TiVMoRu (F-43m)

TiVMoRu was built from TiVMoCo (F-43m) by replacing Co by Ru.

Method
The geometry is from r2SCAN (our DFT code, 500 eV cutoff) under symmetry constraints. Values from PBEsol (our DFT code) follow a separate relaxation.

Computing times, on virtual CPUs of a shared AMD EPYC server
Method | k-points | One run
r2SCAN (our DFT code) | 10×10×10 | 23 s on 1 CPU
PBEsol (our DFT code) | 10×10×10 | 15 s on 1 CPU
SCAN (GPAW) | 10×10×10 | not given
HSE06 (our DFT code) | 8×8×8 | 60 s on 2 CPUs
M06-SX (VASP) | 8×8×8 | not given
RPA@r2SCAN (VASP) | n/a | not given
One run is the wall time to compute the 4-atom cell from scratch, at fixed geometry with those k-points, plus any analysis of its bands, orbitals and charges, which differs between methods. M06-SX (VASP) takes its exact exchange from every second k-point along each axis. The RPA's time for a cell covers about twenty starts of its program, on the primitive cell and several k-meshes, which count as one run.

The plasma energy is the unscreened one, from the bands' slopes on the Fermi surface, which was sampled on a fine grid of its own, and not on the k-mesh. It is not the plasmon's energy, which is shifted by transitions between bands. Among metals that have been measured, Drude fits to optical data mostly come within 10% of such values for simple and noble metals. They are up to about 40% lower for transition metals and their compounds, and lower still for strongly correlated ones. The resistivity is only the part that phonons cause in a perfect, ordered crystal, by the Boltzmann equation with harmonic phonons and no thermal expansion. In tests, half of 74 compounds measured 1.1 to 2 times r2SCAN's value, or 1.2 to 2.1 times PBEsol's, in part from their defects. A quarter measured more, carbides often several times as much, and a few about a third less than was computed.

Properties
Method | Formation energy (eV/atom) | Volume per atom (Å³) | Resistivity from phonons at 300 K (mean over directions), in μΩ cm | Drude plasma energy (mean over directions), in eV
r2SCAN | −0.379 | 14.32 | 14.6 | 6.04
PBEsol | −0.347 | 14.03 | 12.9 | 6.00

It has no band gap in r2SCAN, and the states at the Fermi level are mainly Mo d, Ru d and V d. It has none in HSE06 or M06-SX either.

Stability
At 0 K, r2SCAN finds no imaginary vibration in a supercell of 256 atoms. The RPA's numerical error is about 5 meV per atom in a crystal with a clear gap and 15 in one without, or at times three times that, so it doesn't resolve smaller differences. In RPA@r2SCAN (VASP), at the r2SCAN geometry, this crystal's formation energy from the elements is −0.327 eV/atom.

Structure
{"space_group": "F-43m (No. 216)", "abc_angstrom": [6.118, 6.118, 6.118], "angles": [90, 90, 90], "sites": [["Ti", "4a", 0, 0, 0], ["V", "4b", 0, 0, 0.5], ["Ru", "4d", 0.25, 0.25, 0.75], ["Mo", "4c", 0.25, 0.25, 0.25]]}